Relaxed structures: CoAl7

Films of CoAl7 with (110) faces were cut to different thicknesses. Each has the bulk's composition, and bare surfaces. Indices refer to the conventional cell of the ordered crystal (P2/m). On the hexagonal axes of the simpler crystal in which Al and Co aren't told apart, (110) is of the type {10-10}. The in-plane lattice was held at the bulk's, and all atoms relaxed.

The (110) surface of CoAl7 (P2/m), 4.8 Å film, relaxed in PBEsol (VASP):
16
Lattice="8.954 -0.0137 0 -0.0139 5.4908 0 0 0 17.1092" pbc="T T F"
Al 7.398 2.696 6.876
Al 2.654 0.096 7.193
Al 4.986 4.15 7.189
Al 7.34 0.092 7.38
Al 5.013 1.413 7.406
Al 2.631 2.731 7.485
Co 0.524 1.428 7.581
Al 0.484 4.194 7.593
Al 8.449 2.425 9.516
Co 8.409 5.191 9.528
Al 6.301 3.888 9.624
Al 1.606 1.036 9.729
Al 3.92 5.206 9.703
Al 6.293 1.032 9.916
Al 3.947 2.47 9.92
Al 1.535 3.924 10.233

The (110) surface of CoAl7 (P2/m), 7.2 Å film, relaxed in PBEsol (VASP):
24
Lattice="8.954 -0.0137 0 -0.0139 5.4908 0 0 0 19.5207" pbc="T T F"
Al 1.835 0.031 6.556
Al 1.842 2.664 6.664
Al 4.205 1.275 7.273
Al 4.172 4.021 7.287
Al 8.805 4.125 7.551
Co 8.893 1.385 7.664
Al 6.639 2.632 7.863
Al 6.665 5.467 7.927
Al 2.033 1.165 9.085
Al 2.119 4 9.174
Al 4.467 2.585 9.76
Al 8.944 2.578 9.76
Al 4.46 5.33 9.76
Co 8.937 5.323 9.76
Al 6.816 1.17 10.347
Al 6.902 4.004 10.435
Al 2.256 5.194 11.594
Al 2.296 2.537 11.657
Co 0.042 3.784 11.857
Al 0.129 1.044 11.97
Al 4.763 1.148 12.234
Al 4.73 3.895 12.247
Al 7.093 2.505 12.857
Al 7.1 5.139 12.965

The (110) surface of CoAl7 (P2/m), 9.6 Å film, relaxed in PBEsol (VASP):
32
Lattice="8.954 -0.0137 0 -0.0139 5.4908 0 0 0 21.9321" pbc="T T F"
Al 1.834 3.411 7.045
Al 4.23 4.81 7.053
Al 6.599 0.766 7.207
Al 4.247 2.075 7.364
Al 1.89 0.796 7.456
Al 6.634 3.413 7.511
Co 8.709 2.071 7.717
Al 8.743 4.906 7.757
Al 2.853 4.605 9.482
Al 5.226 0.415 9.649
Al 0.702 3.092 9.665
Co 0.78 0.504 9.831
Al 7.524 1.743 9.789
Al 5.165 3.239 9.815
Al 2.923 1.795 9.877
Al 7.547 4.572 10.181
Al 1.376 4.639 11.752
Al 3.772 0.481 12.117
Al 6.014 1.926 12.055
Al 1.413 1.977 12.143
Co 8.157 3.216 12.101
Al 8.235 0.628 12.267
Al 3.711 3.305 12.283
Al 6.071 4.605 12.45
Co 0.228 1.649 14.215
Al 0.18 4.305 14.175
Al 2.303 0.307 14.421
Al 7.047 2.924 14.476
Al 4.69 1.645 14.568
Al 2.338 2.954 14.725
Al 7.103 0.31 14.887
Al 4.693 4.401 14.879

The (110) surface of CoAl7 (P2/m), 12.1 Å film, relaxed in PBEsol (VASP):
40
Lattice="8.954 -0.0137 0 -0.0139 5.4908 0 0 0 24.3436" pbc="T T F"
Al 1.627 0.283 6.526
Al 1.536 2.944 6.73
Al 4.035 1.714 7.046
Al 4.016 4.433 6.978
Al 6.421 0.321 7.384
Al 6.528 2.974 7.693
Co 8.692 1.55 7.926
Al 8.662 4.539 7.9
Al 2.126 1.346 9.009
Al 2.351 4.175 9.103
Al 4.712 5.411 9.636
Al 4.652 2.625 9.718
Al 7.12 1.245 9.893
Al 0.221 2.863 9.942
Co 0.315 5.45 10.045
Al 7.013 4.125 10.399
Al 2.255 2.5 11.546
Al 2.122 5.224 11.659
Al 4.47 1.135 12.172
Al 8.947 1.128 12.172
Al 4.463 3.881 12.172
Co 8.94 3.874 12.172
Al 6.803 2.538 12.684
Al 6.671 5.261 12.797
Al 1.912 3.636 13.945
Co 8.611 2.312 14.298
Al 8.704 4.899 14.401
Al 1.819 1.025 14.45
Al 4.274 5.136 14.626
Al 4.214 2.35 14.708
Al 6.574 3.586 15.24
Al 6.814 0.925 15.335
Co 0.247 0.721 16.418
Al 0.264 3.223 16.444
Al 2.397 4.787 16.651
Al 2.518 1.949 16.959
Al 4.904 0.556 17.297
Al 4.91 3.328 17.366
Al 7.389 4.817 17.614
Al 7.312 1.987 17.818
